Relaxed structures: Al2GaAs3

One point defect at a time was put into Al2GaAs3: Ga vacancy; Al-on-Ga antisite. The perfect cell has 36 atoms. Its lattice was held, and the atoms relaxed.

Al2GaAs3 (Cc), relaxed in PBEsol (GPAW):
{"group": "Cc", "cell": {"a": 6.965, "b": 12.062, "c": 6.965, "beta": 109.47}, "sites": [["Al", "4a", 0.1247, 0.25, 0.625], ["Al", "4a", 0.1255, 0.0833, 0.1251], ["As", "4a", 0.2492, 0.0834, 0.4997], ["As", "4a", 0.2501, 0.2497, 0.9996], ["As", "4a", 0.2506, 0.4163, 0.5007], ["Ga", "4a", 0.1249, 0.4168, 0.125]]}

A neutral Ga vacancy in Al2GaAs3 (Cc), 36-atom cell, relaxed in PBEsol (GPAW):
35
Lattice="-1.1608 -6.0311 -6.5666 -1.1608 6.0311 -6.5666 9.286 0 -6.5665" pbc="T T T"
Al 5.299 -1.008 -17.202
As 7.529 -0.996 -16.125
Al 4.128 -3.003 -13.966
Al 4.123 0.987 -13.97
Al 7.536 2.966 -13.954
Al 7.523 -4.982 -13.948
As 6.476 -2.871 -13.212
As 6.481 0.852 -13.219
As 2.913 -1.007 -13.144
As -0.597 0.998 -13.117
As 2.906 3.007 -13.14
As 6.398 5.019 -13.116
Ga 2.901 -5.019 -10.675
Al 6.402 -3.002 -10.743
Al 2.899 -1.003 -10.665
Ga 6.401 0.986 -10.742
Al 2.904 3.009 -10.677
Al -0.632 -2.944 -10.608
Ga -0.632 0.937 -10.619
As 5.238 -5.026 -9.876
As 5.232 -1.01 -9.864
As 5.233 3.016 -9.873
As 1.722 -3.012 -9.839
As 1.727 1.009 -9.841
Al 1.699 -2.988 -7.367
Ga 5.233 -1.005 -7.386
Al 1.689 0.983 -7.367
Ga 1.732 5.027 -7.389
As 0.425 -1.004 -6.623
As 4.062 1.01 -6.576
As 0.566 3.028 -6.533
Al 0.558 -1.003 -4.163
As -0.579 -3.012 -3.289
As 2.894 -1.007 -3.303
As -0.575 1.008 -3.287

A neutral Al-on-Ga antisite in Al2GaAs3 (Cc), 36-atom cell, relaxed in PBEsol (GPAW):
36
Lattice="-1.1608 -6.0311 -6.5666 -1.1608 6.0311 -6.5666 9.286 0 -6.5665" pbc="T T T"
As 7.542 -1.009 -16.414
As 4.068 1.005 -16.414
Al 4.065 -3.016 -13.954
Ga 0.581 -1.004 -13.953
Al 7.546 -1.005 -13.953
Al 4.061 1.006 -13.954
Al 7.545 3.015 -13.954
As 6.385 -3.014 -13.133
As 2.907 -1.005 -13.131
As 6.384 1.004 -13.139
As 2.9 3.012 -13.131
As 6.389 5.025 -13.132
Al -0.58 -3.014 -10.672
Al 6.386 -3.017 -10.672
Al 2.898 -1.005 -10.671
Ga -0.58 1.004 -10.672
Ga 6.384 1.005 -10.671
Al 2.904 3.015 -10.671
Al 6.383 5.026 -10.672
As 5.22 -1.01 -9.855
As 1.738 -3.012 -9.847
As 8.704 -3.012 -9.847
As 1.746 1.006 -9.847
As 5.222 3.019 -9.847
Al 1.744 -3.014 -7.387
Ga 5.224 -1.004 -7.388
Al 1.738 1.004 -7.387
Al 8.701 1.005 -7.387
As 0.577 -5.021 -6.571
As 0.58 -1.006 -6.566
As 4.059 1.01 -6.571
As 0.578 3.012 -6.564
Al 0.578 -1.005 -4.105
Ga 4.063 1.004 -4.104
As 2.899 -1.009 -3.287
As -0.575 1.006 -3.282
